Relaxed structures: MgAu2ZnAl

One point defect at a time was put into MgAu2ZnAl: Al-on-Mg antisite; Zn-on-Mg antisite. The perfect cell has 30 atoms. Its lattice was held, and the atoms relaxed.

A neutral Al-on-Mg antisite in MgAu2ZnAl (P3m1), 30-atom cell, relaxed in r2SCAN (VASP):
{"group": "P31m", "cell": {"a": 7.715, "c": 10.446}, "sites": [["Al", "1a", 0, 0, 0.9946], ["Al", "3c", 0, 0.3325, 0.3216], ["Al", "3c", 0, 0.3385, 0.82], ["Au", "3c", 0, 0.3229, 0.0803], ["Au", "3c", 0, 0.3338, 0.5801], ["Au", "3c", 0, 0.6663, 0.4097], ["Au", "3c", 0, 0.6738, 0.9096], ["Mg", "1a", 0, 0, 0.5008], ["Mg", "2b", "1/3", "2/3", 0.0014], ["Mg", "2b", "1/3", "2/3", 0.5003], ["Zn", "3c", 0, 0.6586, 0.1686], ["Zn", "3c", 0, 0.6673, 0.6668]]}

A neutral Al-on-Mg antisite in MgAu2ZnAl (P3m1), 30-atom cell, relaxed in PBEsol (VASP):
{"group": "P31m", "cell": {"a": 7.702, "c": 10.388}, "sites": [["Al", "1a", 0, 0, 0.9967], ["Al", "3c", 0, 0.3326, 0.3203], ["Al", "3c", 0, 0.3394, 0.8187], ["Au", "3c", 0, 0.3223, 0.0781], ["Au", "3c", 0, 0.3336, 0.5779], ["Au", "3c", 0, 0.6663, 0.4106], ["Au", "3c", 0, 0.6736, 0.9105], ["Mg", "1a", 0, 0, 0.5031], ["Mg", "2b", "1/3", "2/3", 0.0042], ["Mg", "2b", "1/3", "2/3", 0.5026], ["Zn", "3c", 0, 0.6586, 0.1687], ["Zn", "3c", 0, 0.6672, 0.6671]]}

A neutral Zn-on-Mg antisite in MgAu2ZnAl (P3m1), 30-atom cell, relaxed in r2SCAN (VASP):
{"group": "P31m", "cell": {"a": 7.715, "c": 10.446}, "sites": [["Al", "3c", 0, 0.3332, 0.3216], ["Al", "3c", 0, 0.3387, 0.8216], ["Au", "3c", 0, 0.3229, 0.0805], ["Au", "3c", 0, 0.3329, 0.5808], ["Au", "3c", 0, 0.6666, 0.4094], ["Au", "3c", 0, 0.6701, 0.9095], ["Mg", "1a", 0, 0, 0.5004], ["Mg", "2b", "1/3", "2/3", 0.0028], ["Mg", "2b", "1/3", "2/3", 0.5004], ["Zn", "1a", 0, 0, 0.9882], ["Zn", "3c", 0, 0.6591, 0.1675], ["Zn", "3c", 0, 0.6665, 0.6671]]}

A neutral Zn-on-Mg antisite in MgAu2ZnAl (P3m1), 30-atom cell, relaxed in PBEsol (VASP):
{"group": "P31m", "cell": {"a": 7.702, "c": 10.388}, "sites": [["Al", "3c", 0, 0.3337, 0.3202], ["Al", "3c", 0, 0.3391, 0.8204], ["Au", "3c", 0, 0.3228, 0.0783], ["Au", "3c", 0, 0.3327, 0.5787], ["Au", "3c", 0, 0.6666, 0.4101], ["Au", "3c", 0, 0.6709, 0.9103], ["Mg", "1a", 0, 0, 0.5023], ["Mg", "2b", "1/3", "2/3", 0.0054], ["Mg", "2b", "1/3", "2/3", 0.5026], ["Zn", "1a", 0, 0, 0.9919], ["Zn", "3c", 0, 0.6606, 0.1675], ["Zn", "3c", 0, 0.6663, 0.6673]]}
